Tetragonal CuHf2As3 from first principles

CuHf2As3 was modelled from CuHf2Sb3 (P-4m2) by replacing Sb by As.

Our DFT code relaxed the cell in r2SCAN, with our DFT code's soft PAW datasets, plane waves to 500 eV, Gaussian smearing of 0.1 eV. A copy was also relaxed with the hybrid HSE06 (our DFT code), PBEsol (our DFT code) and the machine-learned potential PET-OMat-S.

Computing times, on virtual CPUs of a shared AMD EPYC server
Method | k-points | One run
r2SCAN (our DFT code) | 10×10×5 | 62 s on 1 CPU
PBEsol (our DFT code) | 10×10×5 | 40 s on 1 CPU
r2SCAN (our DFT code, second run) | 10×10×5 | 52 s on 1 CPU
OFR2 (VASP) | 10×10×5 | not given
HSE06 (our DFT code) | 8×8×4 | 60 s on 4 CPUs
PET-OMat-S | n/a | under 1 s on 1 CPU
One run is the wall time to compute the 6-atom cell from scratch, at fixed geometry with those k-points, plus any analysis of its bands, orbitals and charges, which differs between methods.

HSE06 tends to make a metal's bands too wide and its moments too large, so a GGA is often nearer to measurement. The density of states is a broadened average over interpolated bands, and can be 20% or more from the value at the Fermi level itself.

Tetragonal, P-4m2 (No. 115), with a = 3.674 Å, c = 8.002 Å
Cu 1a (0, 0, 0)
As 1b (1/2, 1/2, 0), 2g (1/2, 0, 0.371)
Hf 2g (0, 1/2, 0.273)

Formation energy (eV/atom): r2SCAN gives −0.733, HSE06 gives −0.751, PBEsol gives −0.686, PET-OMat-S gives −0.616
Volume per atom (Å³): r2SCAN gives 18.00, HSE06 gives 18.08, PBEsol gives 17.52, PET-OMat-S gives 18.34
Bulk modulus (GPa): HSE06 gives 123, PBEsol gives 129, PET-OMat-S gives 108
Density of states at E_F (states/eV per atom): r2SCAN gives 0.33, HSE06 gives 0.24, PBEsol gives 0.38
Shear modulus (GPa): HSE06 gives 52, PBEsol gives 55, PET-OMat-S gives 32
Debye temperature from elasticity (K): HSE06 gives 290, PBEsol gives 299, PET-OMat-S gives 232
Highest phonon at Γ (cm⁻¹): r2SCAN gives 218, HSE06 gives 224, PBEsol gives 223, PET-OMat-S gives 196

It has no band gap in r2SCAN, and the states at the Fermi level are mainly Hf d and As p. It has none in HSE06 either.

At 0 K, r2SCAN finds no imaginary vibration at the zone centre.